Relaxed structures: PtTa4C4Sn

Hydrostatic pressure was applied to PtTa4C4Sn. The atoms and the lattice relaxed at each pressure.

PtTa4C4Sn (P3m1), unstable to distortion according to a learned potential, relaxed in PBEsol (VASP):
{"group": "P3m1", "cell": {"a": 3.578, "c": 14.046}, "sites": [["C", "1a", 0, 0, 0.9713], ["C", "1b", "1/3", "2/3", 0.1339], ["C", "1b", "1/3", "2/3", 0.8125], ["C", "1c", "2/3", "1/3", 0.3075], ["Pt", "1a", 0, 0, 0.5549], ["Sn", "1a", 0, 0, 0.3648], ["Ta", "1a", 0, 0, 0.8154], ["Ta", "1b", "1/3", "2/3", 0.6575], ["Ta", "1b", "1/3", "2/3", 0.9701], ["Ta", "1c", "2/3", "1/3", 0.1621]]}

PtTa4C4Sn (P3m1), unstable to distortion according to a learned potential, relaxed in LAK (VASP):
{"group": "P3m1", "cell": {"a": 3.608, "c": 14.46}, "sites": [["C", "1a", 0, 0, 0.9688], ["C", "1b", "1/3", "2/3", 0.1332], ["C", "1b", "1/3", "2/3", 0.8135], ["C", "1c", "2/3", "1/3", 0.307], ["Pt", "1a", 0, 0, 0.5554], ["Sn", "1a", 0, 0, 0.3654], ["Ta", "1a", 0, 0, 0.8149], ["Ta", "1b", "1/3", "2/3", 0.6587], ["Ta", "1b", "1/3", "2/3", 0.9679], ["Ta", "1c", "2/3", "1/3", 0.1653]]}

PtTa4C4Sn (P3m1), at 1.5 GPa, relaxed in PBEsol (VASP):
{"group": "P3m1", "cell": {"a": 3.57, "c": 13.998}, "sites": [["C", "1a", 0, 0, 0.9718], ["C", "1b", "1/3", "2/3", 0.1342], ["C", "1b", "1/3", "2/3", 0.8125], ["C", "1c", "2/3", "1/3", 0.3077], ["Pt", "1a", 0, 0, 0.5543], ["Sn", "1a", 0, 0, 0.3645], ["Ta", "1a", 0, 0, 0.8153], ["Ta", "1b", "1/3", "2/3", 0.6574], ["Ta", "1b", "1/3", "2/3", 0.9704], ["Ta", "1c", "2/3", "1/3", 0.162]]}

PtTa4C4Sn (P3m1), at 1.5 GPa, relaxed in LAK (VASP):
{"group": "P3m1", "cell": {"a": 3.599, "c": 14.397}, "sites": [["C", "1a", 0, 0, 0.9693], ["C", "1b", "1/3", "2/3", 0.1333], ["C", "1b", "1/3", "2/3", 0.8134], ["C", "1c", "2/3", "1/3", 0.3073], ["Pt", "1a", 0, 0, 0.5547], ["Sn", "1a", 0, 0, 0.3653], ["Ta", "1a", 0, 0, 0.8148], ["Ta", "1b", "1/3", "2/3", 0.6585], ["Ta", "1b", "1/3", "2/3", 0.9683], ["Ta", "1c", "2/3", "1/3", 0.1651]]}

PtTa4C4Sn (P3m1), at 3 GPa, relaxed in PBEsol (VASP):
{"group": "P3m1", "cell": {"a": 3.561, "c": 13.952}, "sites": [["C", "1a", 0, 0, 0.9723], ["C", "1b", "1/3", "2/3", 0.1344], ["C", "1b", "1/3", "2/3", 0.8125], ["C", "1c", "2/3", "1/3", 0.3078], ["Pt", "1a", 0, 0, 0.5538], ["Sn", "1a", 0, 0, 0.3643], ["Ta", "1a", 0, 0, 0.8153], ["Ta", "1b", "1/3", "2/3", 0.6572], ["Ta", "1b", "1/3", "2/3", 0.9707], ["Ta", "1c", "2/3", "1/3", 0.1618]]}

PtTa4C4Sn (P3m1), at 3 GPa, relaxed in LAK (VASP):
{"group": "P3m1", "cell": {"a": 3.591, "c": 14.341}, "sites": [["C", "1a", 0, 0, 0.9697], ["C", "1b", "1/3", "2/3", 0.1334], ["C", "1b", "1/3", "2/3", 0.8134], ["C", "1c", "2/3", "1/3", 0.3075], ["Pt", "1a", 0, 0, 0.5542], ["Sn", "1a", 0, 0, 0.3653], ["Ta", "1a", 0, 0, 0.8147], ["Ta", "1b", "1/3", "2/3", 0.6582], ["Ta", "1b", "1/3", "2/3", 0.9686], ["Ta", "1c", "2/3", "1/3", 0.1649]]}

PtTa4C4Sn (P3m1), at 4.5 GPa, relaxed in PBEsol (VASP):
{"group": "P3m1", "cell": {"a": 3.553, "c": 13.906}, "sites": [["C", "1a", 0, 0, 0.9728], ["C", "1b", "1/3", "2/3", 0.1346], ["C", "1b", "1/3", "2/3", 0.8126], ["C", "1c", "2/3", "1/3", 0.3079], ["Pt", "1a", 0, 0, 0.5532], ["Sn", "1a", 0, 0, 0.364], ["Ta", "1a", 0, 0, 0.8152], ["Ta", "1b", "1/3", "2/3", 0.6571], ["Ta", "1b", "1/3", "2/3", 0.9709], ["Ta", "1c", "2/3", "1/3", 0.1616]]}

PtTa4C4Sn (P3m1), at 4.5 GPa, relaxed in LAK (VASP):
{"group": "P3m1", "cell": {"a": 3.582, "c": 14.29}, "sites": [["C", "1a", 0, 0, 0.9701], ["C", "1b", "1/3", "2/3", 0.1336], ["C", "1b", "1/3", "2/3", 0.8133], ["C", "1c", "2/3", "1/3", 0.3077], ["Pt", "1a", 0, 0, 0.5537], ["Sn", "1a", 0, 0, 0.3653], ["Ta", "1a", 0, 0, 0.8146], ["Ta", "1b", "1/3", "2/3", 0.658], ["Ta", "1b", "1/3", "2/3", 0.9689], ["Ta", "1c", "2/3", "1/3", 0.1648]]}
